Relaxed structures: Ni3Al2

In Ni3Al2, one Ni atom in 18 (site 1 of 2) was replaced by Co, Pd or Pt. All runs used one cell of 30 atoms, in which the atoms and the lattice relaxed.

Ni3Al2 (Fdd2), relaxed in PBEsol:
{"group": "Fdd2", "cell": {"a": 8.425, "b": 11.886, "c": 4.601}, "sites": [["Al", "16b", 0.037, 0.1974, 0.9352], ["Ni", "8a", 0, 0, 0.0022], ["Ni", "16b", 0.0465, 0.1016, 0.4617]]}

Ni3Al2 (Fdd2), relaxed in r2SCAN+rVV10:
{"group": "Fdd2", "cell": {"a": 8.41, "b": 11.878, "c": 4.589}, "sites": [["Al", "16b", 0.0359, 0.1974, 0.9358], ["Ni", "8a", 0, 0, 0.0005], ["Ni", "16b", 0.0455, 0.1016, 0.462]]}

Co substituting for Ni (site 1 of 2) in Ni3Al2 (Fdd2), 1 in 18, relaxed in r2SCAN:
30
Lattice="4.1997 -5.9453 0 4.2256 5.9636 0 -4.2126 -0.0091 6.8976" pbc="T T T"
Ni 4.594 -1.205 0.176
Ni 3.832 1.224 0.176
Al 3.895 -3.604 0.295
Al 4.531 3.623 0.295
Ni 2.113 2.982 1.137
Ni 2.49 -1.76 1.328
Ni 5.935 1.778 1.328
Al 6.634 -0.615 1.439
Al 1.791 0.633 1.439
Ni 4.213 0.009 2.299
Ni 0.387 -1.206 2.475
Ni -0.387 1.206 2.475
Al 4.512 -2.345 2.59
Al 3.914 2.363 2.59
Ni 2.1 -2.973 3.455
Ni 1.727 1.77 3.62
Ni 2.499 4.194 3.62
Al 1.789 -5.322 3.745
Al 2.41 -0.623 3.745
Ni 0 0 4.598
Ni 4.596 -1.195 4.777
Ni 3.829 1.214 4.777
Al 0.297 -2.348 4.896
Al -0.297 2.348 4.896
Ni 2.113 2.982 5.742
Ni 1.704 -4.182 5.927
Ni 2.496 -1.763 5.927
Al -1.811 -0.627 6.049
Al 1.811 0.627 6.049
Co 4.213 0.009 6.881

Co substituting for Ni (site 1 of 2) in Ni3Al2 (Fdd2), 1 in 18, relaxed in PBEsol:
30
Lattice="4.1956 -5.936 0 4.2228 5.9552 0 -4.2092 -0.0096 6.8992" pbc="T T T"
Ni 4.596 -1.201 0.176
Ni 3.822 1.221 0.176
Al 3.884 -3.599 0.299
Al 4.534 3.618 0.299
Ni 2.111 2.978 1.13
Ni 2.495 -1.759 1.329
Ni 5.923 1.778 1.329
Al 6.637 -0.613 1.442
Al 1.781 0.632 1.442
Ni 4.209 0.01 2.291
Ni 0.393 -1.204 2.48
Ni -0.393 1.204 2.48
Al 4.516 -2.341 2.593
Al 3.902 2.36 2.593
Ni 2.098 -2.968 3.446
Ni 1.719 1.769 3.623
Ni 2.504 4.186 3.623
Al 1.779 -5.315 3.747
Al 2.416 -0.621 3.747
Ni 0 0 4.594
Ni 4.598 -1.193 4.778
Ni 3.82 1.212 4.778
Al 0.304 -2.346 4.899
Al -0.304 2.346 4.899
Ni 2.111 2.978 5.737
Ni 1.697 -4.173 5.927
Ni 2.499 -1.763 5.927
Al -1.804 -0.625 6.054
Al 1.804 0.625 6.054
Co 4.209 0.01 6.877

Co substituting for Ni (site 1 of 2) in Ni3Al2 (Fdd2), 1 in 18, relaxed in r2SCAN+rVV10:
30
Lattice="4.1894 -5.9323 0 4.2149 5.9503 0 -4.2021 -0.009 6.8805" pbc="T T T"
Ni 4.581 -1.202 0.175
Ni 3.823 1.22 0.175
Al 3.887 -3.596 0.295
Al 4.518 3.614 0.295
Ni 2.107 2.975 1.135
Ni 2.483 -1.757 1.325
Ni 5.922 1.775 1.325
Al 6.615 -0.613 1.436
Al 1.789 0.631 1.436
Ni 4.202 0.009 2.293
Ni 0.385 -1.203 2.469
Ni -0.385 1.203 2.469
Al 4.499 -2.34 2.584
Al 3.905 2.358 2.584
Ni 2.095 -2.966 3.446
Ni 1.724 1.767 3.611
Ni 2.491 4.183 3.611
Al 1.787 -5.311 3.736
Al 2.403 -0.622 3.736
Ni 0 0 4.586
Ni 4.584 -1.192 4.765
Ni 3.82 1.21 4.765
Al 0.295 -2.343 4.884
Al -0.295 2.343 4.884
Ni 2.107 2.975 5.728
Ni 1.701 -4.173 5.912
Ni 2.488 -1.76 5.912
Al -1.808 -0.625 6.034
Al 1.808 0.625 6.034
Co 4.202 0.009 6.864

Pd substituting for Ni (site 1 of 2) in Ni3Al2 (Fdd2), 1 in 18, relaxed in r2SCAN:
30
Lattice="4.1943 -5.9707 0 4.2493 6.0095 0 -4.2218 -0.0194 6.9475" pbc="T T T"
Pd 0 0 0.034
Ni 4.602 -1.18 0.176
Ni 3.841 1.219 0.176
Al 3.906 -3.536 0.303
Al 4.538 3.575 0.303
Ni 2.125 3.005 1.142
Ni 2.474 -1.755 1.33
Ni 5.97 1.794 1.33
Al 6.577 -0.618 1.503
Al 1.866 0.657 1.503
Ni 4.222 0.019 2.329
Ni 0.378 -1.233 2.519
Ni -0.378 1.233 2.519
Al 4.509 -2.347 2.609
Al 3.934 2.386 2.609
Ni 2.097 -2.985 3.457
Ni 1.735 1.793 3.656
Ni 2.514 4.216 3.656
Al 1.787 -5.346 3.779
Al 2.408 -0.625 3.779
Ni 0 0 4.629
Ni 4.594 -1.23 4.759
Ni 3.85 1.269 4.759
Al 0.291 -2.358 4.919
Al -0.291 2.358 4.919
Ni 2.125 3.005 5.784
Ni 1.727 -4.178 5.942
Ni 2.467 -1.793 5.942
Al -1.795 -0.648 6.074
Al 1.795 0.648 6.074

Pd substituting for Ni (site 1 of 2) in Ni3Al2 (Fdd2), 1 in 18, relaxed in PBEsol:
30
Lattice="4.1914 -5.9613 0 4.244 5.9984 0 -4.2177 -0.0185 6.9476" pbc="T T T"
Pd 0 0 0.028
Ni 4.605 -1.178 0.176
Ni 3.83 1.215 0.176
Al 3.894 -3.531 0.306
Al 4.541 3.568 0.306
Ni 2.122 2.999 1.133
Ni 2.479 -1.753 1.331
Ni 5.956 1.79 1.331
Al 6.58 -0.617 1.506
Al 1.855 0.655 1.506
Ni 4.218 0.019 2.321
Ni 0.385 -1.227 2.517
Ni -0.385 1.227 2.517
Al 4.514 -2.345 2.612
Al 3.922 2.382 2.612
Ni 2.096 -2.981 3.449
Ni 1.726 1.791 3.658
Ni 2.518 4.208 3.658
Al 1.778 -5.338 3.782
Al 2.414 -0.624 3.782
Ni 0 0 4.622
Ni 4.597 -1.225 4.762
Ni 3.838 1.262 4.762
Al 0.3 -2.355 4.921
Al -0.3 2.355 4.921
Ni 2.122 2.999 5.776
Ni 1.717 -4.17 5.944
Ni 2.474 -1.791 5.944
Al -1.788 -0.645 6.078
Al 1.788 0.645 6.078

Pd substituting for Ni (site 1 of 2) in Ni3Al2 (Fdd2), 1 in 18, relaxed in r2SCAN+rVV10:
30
Lattice="4.1841 -5.9573 0 4.2387 5.9959 0 -4.2114 -0.0193 6.9294" pbc="T T T"
Pd 0 0 0.034
Ni 4.59 -1.177 0.175
Ni 3.833 1.215 0.175
Al 3.898 -3.528 0.303
Al 4.525 3.567 0.303
Ni 2.119 2.998 1.139
Ni 2.467 -1.751 1.326
Ni 5.956 1.79 1.326
Al 6.56 -0.616 1.499
Al 1.863 0.655 1.499
Ni 4.211 0.019 2.323
Ni 0.376 -1.229 2.511
Ni -0.376 1.229 2.511
Al 4.497 -2.342 2.602
Al 3.926 2.38 2.602
Ni 2.092 -2.979 3.448
Ni 1.732 1.79 3.646
Ni 2.507 4.206 3.646
Al 1.784 -5.334 3.769
Al 2.4 -0.623 3.769
Ni 0 0 4.617
Ni 4.582 -1.226 4.747
Ni 3.841 1.265 4.747
Al 0.289 -2.353 4.906
Al -0.289 2.353 4.906
Ni 2.119 2.998 5.769
Ni 1.724 -4.168 5.927
Ni 2.46 -1.789 5.927
Al -1.792 -0.647 6.058
Al 1.792 0.647 6.058

Pt substituting for Ni (site 1 of 2) in Ni3Al2 (Fdd2), 1 in 18, relaxed in r2SCAN:
30
Lattice="4.1964 -5.9793 0 4.2482 6.0158 0 -4.2223 -0.0183 6.9519" pbc="T T T"
Pt 0 0 0.035
Ni 4.601 -1.182 0.172
Ni 3.844 1.219 0.172
Al 3.904 -3.532 0.303
Al 4.541 3.569 0.303
Ni 2.124 3.008 1.144
Ni 2.483 -1.764 1.338
Ni 5.961 1.801 1.338
Al 6.57 -0.624 1.506
Al 1.874 0.66 1.506
Ni 4.222 0.018 2.33
Ni 0.378 -1.237 2.518
Ni -0.378 1.237 2.518
Al 4.513 -2.352 2.614
Al 3.932 2.389 2.614
Ni 2.098 -2.99 3.463
Ni 1.737 1.792 3.658
Ni 2.511 4.224 3.658
Al 1.791 -5.35 3.778
Al 2.405 -0.63 3.778
Ni 0 0 4.631
Ni 4.594 -1.228 4.763
Ni 3.85 1.264 4.763
Al 0.291 -2.358 4.919
Al -0.291 2.358 4.919
Ni 2.124 3.008 5.783
Ni 1.725 -4.177 5.946
Ni 2.471 -1.803 5.946
Al -1.8 -0.648 6.08
Al 1.8 0.648 6.08

Pt substituting for Ni (site 1 of 2) in Ni3Al2 (Fdd2), 1 in 18, relaxed in PBEsol:
30
Lattice="4.1942 -5.9703 0 4.2432 6.0048 0 -4.2187 -0.0173 6.9518" pbc="T T T"
Pt 0 0 0.026
Ni 4.605 -1.18 0.173
Ni 3.833 1.215 0.173
Al 3.892 -3.526 0.307
Al 4.545 3.561 0.307
Ni 2.122 3.002 1.135
Ni 2.488 -1.762 1.339
Ni 5.949 1.796 1.339
Al 6.573 -0.624 1.51
Al 1.864 0.658 1.51
Ni 4.219 0.017 2.322
Ni 0.386 -1.23 2.514
Ni -0.386 1.23 2.514
Al 4.518 -2.351 2.617
Al 3.919 2.386 2.617
Ni 2.097 -2.985 3.455
Ni 1.726 1.79 3.66
Ni 2.517 4.215 3.66
Al 1.783 -5.342 3.782
Al 2.412 -0.628 3.782
Ni 0 0 4.622
Ni 4.599 -1.224 4.764
Ni 3.839 1.259 4.764
Al 0.301 -2.355 4.921
Al -0.301 2.355 4.921
Ni 2.122 3.002 5.774
Ni 1.716 -4.169 5.948
Ni 2.478 -1.801 5.948
Al -1.791 -0.646 6.083
Al 1.791 0.646 6.083

Pt substituting for Ni (site 1 of 2) in Ni3Al2 (Fdd2), 1 in 18, relaxed in r2SCAN+rVV10:
30
Lattice="4.1861 -5.966 0 4.2377 6.0023 0 -4.2119 -0.0182 6.9336" pbc="T T T"
Pt 0 0 0.034
Ni 4.588 -1.179 0.171
Ni 3.835 1.215 0.171
Al 3.895 -3.524 0.303
Al 4.529 3.56 0.303
Ni 2.119 3.001 1.141
Ni 2.475 -1.76 1.334
Ni 5.948 1.797 1.334
Al 6.552 -0.622 1.503
Al 1.871 0.659 1.503
Ni 4.212 0.018 2.324
Ni 0.376 -1.233 2.51
Ni -0.376 1.233 2.51
Al 4.5 -2.347 2.607
Al 3.924 2.384 2.607
Ni 2.093 -2.983 3.454
Ni 1.733 1.789 3.648
Ni 2.504 4.213 3.648
Al 1.788 -5.338 3.768
Al 2.398 -0.628 3.768
Ni 0 0 4.618
Ni 4.582 -1.224 4.751
Ni 3.842 1.261 4.751
Al 0.289 -2.353 4.906
Al -0.289 2.353 4.906
Ni 2.119 3.001 5.768
Ni 1.722 -4.167 5.931
Ni 2.464 -1.799 5.931
Al -1.796 -0.647 6.064
Al 1.796 0.647 6.064
